Relaxed structures: Hf5MoCu2

In Hf5MoCu2, a fraction x of the Mo atoms was replaced by W. Every composition used one cell of 16 atoms with 2 of these sites, and the atoms and the lattice relaxed.

Hf5MoCu2 (Fmmm), relaxed in PBEsol (VASP) (doubtful: the cells may differ in a second way, such as a distortion that only some of them made, so their differences needn't come from the stated change):
{"group": "Fmmm", "cell": {"a": 6.278, "b": 6.827, "c": 13.33}, "sites": [["Cu", "8i", 0, 0, 0.2488], ["Hf", "4a", 0, 0, 0], ["Hf", "16j", 0.25, 0.25, 0.1303], ["Mo", "4b", 0, 0, 0.5]]}

Hf5WCu2 (Fmmm), relaxed in PBEsol (VASP) (doubtful: the cells may differ in a second way, such as a distortion that only some of them made, so their differences needn't come from the stated change):
{"group": "Fmmm", "cell": {"a": 6.366, "b": 6.376, "c": 14.214}, "sites": [["Cu", "8i", 0, 0, 0.2473], ["Hf", "4a", 0, 0, 0], ["Hf", "16j", 0.25, 0.25, 0.1328], ["W", "4b", 0, 0, 0.5]]}
